Cubic SrCaFeTaO6 from first principles

This crystal was modelled from SrCaFeNbO6 (F-43m) by replacing Nb by Ta.

How was it computed?
The geometry is from PBEsol (VASP, 520 eV cutoff) under symmetry constraints. Single-point runs followed with SCAN (VASP). Values from the machine-learned potential MACE-MPA-0 follow a separate relaxation.

Computing times, on virtual CPUs of a shared server
Method | k-points | One run
PBEsol (VASP) | 8×8×8 | 2.9 min on 2 CPUs
SCAN (VASP) | 8×8×8 | 5.2 min on 4 CPUs
MACE-MPA-0 | n/a | under 1 s on 1 CPU
One run is the wall time to compute the 10-atom cell from scratch, at fixed geometry with those k-points, plus any analysis of its bands, orbitals and charges, which differs between methods.

A machine-learned potential finds that this structure, once disturbed, distorts and gains at least 31 meV per atom. The density of states is a broadened average over interpolated bands, and can be 20% or more from the value at the Fermi level itself. Bulk SrCaFeTaO6 was computed with parallel spins. At its relaxed geometry under PBEsol, one antiparallel start ends about 135 meV per magnetic atom higher, and no other order was tried.

Where are the atoms?
Cubic, F-43m (No. 216), with a = 7.865 Å
O 24f (0, 0, 0.250)
Ca 4d (1/4, 1/4, 3/4)
Fe 4a (0, 0, 0)
Sr 4c (1/4, 1/4, 1/4)
Ta 4b (0, 0, 1/2)

What is known of its stability?
At 0 K, MACE-MPA-0 finds it unstable, with imaginary vibration at the zone centre (down to 188i cm⁻¹).

What does the calculation predict?
Property | Method and value
Band gap (eV) | PBEsol gives 0.00, SCAN gives 0.82
Formation energy (eV/atom) | PBEsol gives −2.632
Spin moment per atom (μB) | PBEsol gives 0.45, SCAN gives 0.50
Volume per atom (Å³) | PBEsol gives 12.16, MACE-MPA-0 gives 12.80
Density of states at E_F (states/eV per atom) | PBEsol gives 0.28

It has no band gap in PBEsol, and the states at the Fermi level are mainly Fe d and O p.